Relaxed structures: InGa3As4

In InGa3As4, every As atom was replaced by N, P or Sb. Each began in the structure of InGa3As4, and the atoms and the lattice relaxed within its symmetry.

InGa3As4 (R3m), relaxed in CAM-B3LYP:
{"group": "R3m", "cell": {"a": 4.082, "c": 40.189}, "sites": [["As", "3a", 0, 0, 0.0658], ["As", "3a", 0, 0, 0.3086], ["As", "3a", 0, 0, 0.5613], ["As", "3a", 0, 0, 0.8136], ["Ga", "3a", 0, 0, 0.2478], ["Ga", "3a", 0, 0, 0.5001], ["Ga", "3a", 0, 0, 0.7524], ["In", "3a", 0, 0, 0.0003]]}

InGa3As4 (R3m), relaxed in HSE06:
{"group": "R3m", "cell": {"a": 4.092, "c": 40.229}, "sites": [["As", "3a", 0, 0, 0.066], ["As", "3a", 0, 0, 0.3085], ["As", "3a", 0, 0, 0.5613], ["As", "3a", 0, 0, 0.8137], ["Ga", "3a", 0, 0, 0.2476], ["Ga", "3a", 0, 0, 0.5001], ["Ga", "3a", 0, 0, 0.7524], ["In", "3a", 0, 0, 0.0004]]}

InGa3N4 (R3m), relaxed in CAM-B3LYP:
{"group": "R3m", "cell": {"a": 3.26, "c": 32.152}, "sites": [["Ga", "3a", 0, 0, 0.2469], ["Ga", "3a", 0, 0, 0.5003], ["Ga", "3a", 0, 0, 0.7537], ["In", "3a", 0, 0, 0.0003], ["N", "3a", 0, 0, 0.0675], ["N", "3a", 0, 0, 0.3066], ["N", "3a", 0, 0, 0.5607], ["N", "3a", 0, 0, 0.8141]]}

InGa3P4 (R3m), relaxed in CAM-B3LYP:
{"group": "R3m", "cell": {"a": 3.936, "c": 38.757}, "sites": [["Ga", "3a", 0, 0, 0.2476], ["Ga", "3a", 0, 0, 0.5001], ["Ga", "3a", 0, 0, 0.7526], ["In", "3a", 0, 0, 0.0004], ["P", "3a", 0, 0, 0.0661], ["P", "3a", 0, 0, 0.3084], ["P", "3a", 0, 0, 0.5612], ["P", "3a", 0, 0, 0.8137]]}

InGa3P4 (R3m), relaxed in HSE06:
{"group": "R3m", "cell": {"a": 3.938, "c": 38.748}, "sites": [["Ga", "3a", 0, 0, 0.2475], ["Ga", "3a", 0, 0, 0.5001], ["Ga", "3a", 0, 0, 0.7526], ["In", "3a", 0, 0, 0.0005], ["P", "3a", 0, 0, 0.0662], ["P", "3a", 0, 0, 0.3083], ["P", "3a", 0, 0, 0.5612], ["P", "3a", 0, 0, 0.8137]]}

InGa3Sb4 (R3m), relaxed in CAM-B3LYP:
{"group": "R3m", "cell": {"a": 4.397, "c": 43.306}, "sites": [["Ga", "3a", 0, 0, 0.248], ["Ga", "3a", 0, 0, 0.5001], ["Ga", "3a", 0, 0, 0.7521], ["In", "3a", 0, 0, 0.0003], ["Sb", "3a", 0, 0, 0.0654], ["Sb", "3a", 0, 0, 0.3092], ["Sb", "3a", 0, 0, 0.5614], ["Sb", "3a", 0, 0, 0.8135]]}

InGa3Sb4 (R3m), relaxed in HSE06:
{"group": "R3m", "cell": {"a": 4.41, "c": 43.35}, "sites": [["Ga", "3a", 0, 0, 0.2479], ["Ga", "3a", 0, 0, 0.5], ["Ga", "3a", 0, 0, 0.7521], ["In", "3a", 0, 0, 0.0004], ["Sb", "3a", 0, 0, 0.0656], ["Sb", "3a", 0, 0, 0.3091], ["Sb", "3a", 0, 0, 0.5614], ["Sb", "3a", 0, 0, 0.8135]]}

InGa3P4 (R3m), held on the lattice of InGa3As4, relaxed in CAM-B3LYP:
{"group": "R3m", "cell": {"a": 4.082, "c": 40.188}, "sites": [["Ga", "3a", 0, 0, 0.2474], ["Ga", "3a", 0, 0, 0.4997], ["Ga", "3a", 0, 0, 0.7521], ["In", "3a", 0, 0, 0.0001], ["P", "3a", 0, 0, 0.1864], ["P", "3a", 0, 0, 0.4387], ["P", "3a", 0, 0, 0.6913], ["P", "3a", 0, 0, 0.9342]]}

InGa3P4 (R3m), held on the lattice of InGa3As4, relaxed in HSE06:
{"group": "R3m", "cell": {"a": 4.092, "c": 40.229}, "sites": [["Ga", "3a", 0, 0, 0.2478], ["Ga", "3a", 0, 0, 0.5002], ["Ga", "3a", 0, 0, 0.7526], ["In", "3a", 0, 0, 0.9999], ["P", "3a", 0, 0, 0.0659], ["P", "3a", 0, 0, 0.3086], ["P", "3a", 0, 0, 0.5613], ["P", "3a", 0, 0, 0.8136]]}
